Tetragonal YV4Al8 from first principles

The starting structure is that of TmCr4Al8 (I4/mmm), with Cr replaced by V, and Tm replaced by Y.

VASP relaxed the atoms and the lattice in PBE, with PBE PAW potentials (Al, V_pv, Y_sv), a 520 eV cutoff, Gaussian smearing of 0.1 eV and 6×6×6 k-points along the computed cell's own vectors. The spins are collinear and spin–orbit coupling is left out, so no moment has an orbital part. An atom's moment is the part within a sphere round it, so the atoms' moments needn't add up to the cell's.

Computing times, on virtual CPUs of a shared Intel Xeon server
Method | k-points | Work | Runs | Total CPU time
PBE (VASP) | 6×6×6 | 1 cell of 13 atoms, relaxed | 6 | 3.6 h
A total includes any relaxation, mostly from another method's geometry, and further runs for band edges, spin states, other properties or references, whose cells and meshes can differ.

The PBE formation energy is against the pure elements, each relaxed by the same method, and has no fitted corrections. In a test on known compounds, such values lay typically 0.05 eV per atom from measured enthalpies, and over 0.18 in one case of ten. It doesn't show whether the crystal is stable against other compounds.

Net spin moment of the 13-atom cell: PBE gives 0.00 μB
Formation energy: PBE gives −0.264 eV/atom
Volume: PBE gives 16.64 Å³ per atom

In PBE the state given has no atom with a moment of 0.1 μB or more, and no gap or one of under 0.1 eV. Its spins started with sizes of 2.5 μB on V. The crystal was first relaxed from a start with parallel spins, and two other patterns of signs were then tried at that geometry. Both ended with much the same moments as the first. An order that wasn't tried may lie lower. The relaxation kept the symmetry of the atoms and their starting spins. Any distortions of under 0.02 Å were then averaged out.

The crystal is tetragonal (I4/mmm). Its 13-atom cell in extended XYZ format, in Å:
13
Lattice="-4.5476 4.5476 2.6149 4.5476 -4.5476 2.6149 4.5476 4.5476 -2.6149" pbc="T T T"
Al 0 2.092 2.615
Al 2.456 4.548 0
Al 0 2.998 0
Al 6.097 0 0
Al 0 6.097 0
Al 2.998 0 0
Al 2.092 0 2.615
Al 4.548 2.456 0
V 2.274 2.274 1.307
V 2.274 2.274 -1.307
V 2.274 -2.274 1.307
V -2.274 2.274 1.307
Y 0 0 0

Spin moments in μB, in the same order of atoms:
PBE: 0.00 0.00 0.00 0.00 0.00 0.00 0.00 0.00 0.00 0.00 0.00 0.00 0.00